Relaxed structures: MgO

Films of MgO with (10-10) faces were cut to different thicknesses. Each has the bulk's composition, and bare surfaces. The in-plane lattice was held at the bulk's, and all atoms relaxed.

The (10-10) surface of MgO (P63mc), 14.3 Å film, relaxed in PBEsol (Quantum ESPRESSO):
20
Lattice="3.3026 0 0 0 5.0242 0 0 0 25.3875" pbc="T T F"
O 1.651 3.035 6.569
Mg 1.651 4.915 6.71
Mg 0 2.505 7.41
O 0 0.517 7.464
O 0 3.019 9.362
Mg 0 5.003 9.393
O 1.651 0.506 10.317
Mg 1.651 2.502 10.299
O 1.651 3.017 12.214
Mg 1.651 5.01 12.227
O 0 0.505 13.174
Mg 0 2.498 13.161
O 0 3.019 15.071
Mg 0 5.014 15.088
O 1.651 0.507 16.026
Mg 1.651 2.49 15.995
O 1.651 3.029 17.924
Mg 1.651 5.018 17.977
Mg 0 2.403 18.678
O 0 0.523 18.818
